Relaxed structures: Ca4N2ClI

Hydrostatic pressure was applied to Ca4N2ClI. The atoms and the lattice relaxed at each pressure.

Ca4N2ClI (P-6m2), relaxed in PBEsol:
{"group": "P-6m2", "cell": {"a": 3.686, "c": 13.758}, "sites": [["Ca", "2g", 0, 0, 0.1765], ["Ca", "2i", "2/3", "1/3", 0.3516], ["Cl", "1b", 0, 0, 0.5], ["I", "1e", "2/3", "1/3", 0], ["N", "2h", "1/3", "2/3", 0.2642]]}

Ca4N2ClI (P-6m2), relaxed in r2SCAN:
{"group": "P-6m2", "cell": {"a": 3.727, "c": 13.865}, "sites": [["Ca", "2g", 0, 0, 0.1772], ["Ca", "2i", "2/3", "1/3", 0.3513], ["Cl", "1b", 0, 0, 0.5], ["I", "1e", "2/3", "1/3", 0], ["N", "2h", "1/3", "2/3", 0.2644]]}

Ca4N2ClI (P-6m2), at 2 GPa, relaxed in HSE06:
{"group": "P-6m2", "cell": {"a": 3.689, "c": 13.743}, "sites": [["Ca", "2g", 0, 0, 0.1767], ["Ca", "2i", "2/3", "1/3", 0.3512], ["Cl", "1b", 0, 0, 0.5], ["I", "1e", "2/3", "1/3", 0], ["N", "2h", "1/3", "2/3", 0.2641]]}

Ca4N2ClI (P-6m2), at 2 GPa, relaxed in PBEsol:
{"group": "P-6m2", "cell": {"a": 3.652, "c": 13.584}, "sites": [["Ca", "2g", 0, 0, 0.1758], ["Ca", "2i", "2/3", "1/3", 0.3523], ["Cl", "1b", 0, 0, 0.5], ["I", "1e", "2/3", "1/3", 0], ["N", "2h", "1/3", "2/3", 0.2642]]}

Ca4N2ClI (P-6m2), at 2 GPa, relaxed in r2SCAN:
{"group": "P-6m2", "cell": {"a": 3.693, "c": 13.69}, "sites": [["Ca", "2g", 0, 0, 0.1765], ["Ca", "2i", "2/3", "1/3", 0.352], ["Cl", "1b", 0, 0, 0.5], ["I", "1e", "2/3", "1/3", 0], ["N", "2h", "1/3", "2/3", 0.2644]]}

Ca4N2ClI (P-6m2), at 4 GPa, relaxed in HSE06:
{"group": "P-6m2", "cell": {"a": 3.658, "c": 13.587}, "sites": [["Ca", "2g", 0, 0, 0.1762], ["Ca", "2i", "2/3", "1/3", 0.3519], ["Cl", "1b", 0, 0, 0.5], ["I", "1e", "2/3", "1/3", 0], ["N", "2h", "1/3", "2/3", 0.2641]]}

Ca4N2ClI (P-6m2), at 4 GPa, relaxed in PBEsol:
{"group": "P-6m2", "cell": {"a": 3.622, "c": 13.434}, "sites": [["Ca", "2g", 0, 0, 0.1753], ["Ca", "2i", "2/3", "1/3", 0.3529], ["Cl", "1b", 0, 0, 0.5], ["I", "1e", "2/3", "1/3", 0], ["N", "2h", "1/3", "2/3", 0.2642]]}

Ca4N2ClI (P-6m2), at 4 GPa, relaxed in r2SCAN:
{"group": "P-6m2", "cell": {"a": 3.662, "c": 13.539}, "sites": [["Ca", "2g", 0, 0, 0.176], ["Ca", "2i", "2/3", "1/3", 0.3527], ["Cl", "1b", 0, 0, 0.5], ["I", "1e", "2/3", "1/3", 0], ["N", "2h", "1/3", "2/3", 0.2645]]}

Ca4N2ClI (P-6m2), at 8 GPa, relaxed in HSE06:
{"group": "P-6m2", "cell": {"a": 3.605, "c": 13.327}, "sites": [["Ca", "2g", 0, 0, 0.1753], ["Ca", "2i", "2/3", "1/3", 0.353], ["Cl", "1b", 0, 0, 0.5], ["I", "1e", "2/3", "1/3", 0], ["N", "2h", "1/3", "2/3", 0.2642]]}

Ca4N2ClI (P-6m2), at 8 GPa, relaxed in PBEsol:
{"group": "P-6m2", "cell": {"a": 3.57, "c": 13.188}, "sites": [["Ca", "2g", 0, 0, 0.1744], ["Ca", "2i", "2/3", "1/3", 0.354], ["Cl", "1b", 0, 0, 0.5], ["I", "1e", "2/3", "1/3", 0], ["N", "2h", "1/3", "2/3", 0.2643]]}

Ca4N2ClI (P-6m2), at 8 GPa, relaxed in r2SCAN:
{"group": "P-6m2", "cell": {"a": 3.609, "c": 13.291}, "sites": [["Ca", "2g", 0, 0, 0.1751], ["Ca", "2i", "2/3", "1/3", 0.3536], ["Cl", "1b", 0, 0, 0.5], ["I", "1e", "2/3", "1/3", 0], ["N", "2h", "1/3", "2/3", 0.2645]]}
